Relaxed structures: K3NbO8

In K3NbO8, one K atom in 12 (8-fold site) was replaced by Rb, Sr or Ba. All runs used one cell of 48 atoms, in which the atoms and the lattice relaxed.

Rb substituting for K (8-fold site) in K3NbO8 (I-42m), 1 in 12, relaxed in r2SCAN:
{"group": "I-4m2", "cell": {"a": 9.671, "c": 15.591}, "sites": [["K", "2b", 0, 0, 0.5], ["K", "2c", 0, 0.5, 0.25], ["K", "2d", 0, 0.5, 0.75], ["K", "16j", 0.2493, 0.2499, 0.6252], ["Nb", "4e", 0, 0, 0.2524], ["Nb", "4f", 0, 0.5, 0.0006], ["O", "8i", 0, 0.1403, 0.347], ["O", "8i", 0, 0.1415, 0.8418], ["O", "8i", 0, 0.2121, 0.2629], ["O", "8i", 0, 0.2121, 0.7573], ["O", "8i", 0, 0.2879, 0.5105], ["O", "8i", 0, 0.289, 0.0113], ["O", "8i", 0, 0.36, 0.0957], ["O", "8i", 0, 0.3605, 0.5944], ["Rb", "2a", 0, 0, 0]]}

Rb substituting for K (8-fold site) in K3NbO8 (I-42m), 1 in 12, relaxed in PBEsol:
{"group": "I-4m2", "cell": {"a": 9.633, "c": 15.618}, "sites": [["K", "2b", 0, 0, 0.5], ["K", "2c", 0, 0.5, 0.25], ["K", "2d", 0, 0.5, 0.75], ["K", "16j", 0.2493, 0.2498, 0.6252], ["Nb", "4e", 0, 0, 0.2521], ["Nb", "4f", 0, 0.5, 0.0007], ["O", "8i", 0, 0.1408, 0.3466], ["O", "8i", 0, 0.142, 0.842], ["O", "8i", 0, 0.2123, 0.263], ["O", "8i", 0, 0.2123, 0.7579], ["O", "8i", 0, 0.2876, 0.5106], ["O", "8i", 0, 0.2886, 0.0117], ["O", "8i", 0, 0.3595, 0.0956], ["O", "8i", 0, 0.3598, 0.5941], ["Rb", "2a", 0, 0, 0]]}

Ba substituting for K (8-fold site) in K3NbO8 (I-42m), 1 in 12, spin-polarized, relaxed in r2SCAN:
{"group": "I-4m2", "cell": {"a": 9.648, "c": 15.483}, "sites": [["Ba", "2a", 0, 0, 0], ["K", "2b", 0, 0, 0.5], ["K", "2c", 0, 0.5, 0.25], ["K", "2d", 0, 0.5, 0.75], ["K", "16j", 0.2462, 0.2467, 0.3719], ["Nb", "4e", 0, 0, 0.2479], ["Nb", "4f", 0, 0.5, 0.5006], ["O", "8i", 0, 0.1388, 0.3437], ["O", "8i", 0, 0.14, 0.85], ["O", "8i", 0, 0.2141, 0.2601], ["O", "8i", 0, 0.2146, 0.7666], ["O", "8i", 0, 0.2842, 0.012], ["O", "8i", 0, 0.2862, 0.5122], ["O", "8i", 0, 0.3587, 0.0957], ["O", "8i", 0, 0.3599, 0.5963]]}

Ba substituting for K (8-fold site) in K3NbO8 (I-42m), 1 in 12, spin-polarized, relaxed in PBEsol (doubtful):
{"group": "I-4m2", "cell": {"a": 9.605, "c": 15.468}, "sites": [["Ba", "2a", 0, 0, 0], ["K", "2b", 0, 0, 0.5], ["K", "2c", 0, 0.5, 0.25], ["K", "2d", 0, 0.5, 0.75], ["K", "16j", 0.246, 0.247, 0.3724], ["Nb", "4e", 0, 0, 0.2462], ["Nb", "4f", 0, 0.5, 0.5007], ["O", "8i", 0, 0.1392, 0.342], ["O", "8i", 0, 0.1402, 0.8519], ["O", "8i", 0, 0.2143, 0.2587], ["O", "8i", 0, 0.2147, 0.7688], ["O", "8i", 0, 0.2837, 0.0123], ["O", "8i", 0, 0.2857, 0.5125], ["O", "8i", 0, 0.3584, 0.0956], ["O", "8i", 0, 0.3589, 0.5964]]}
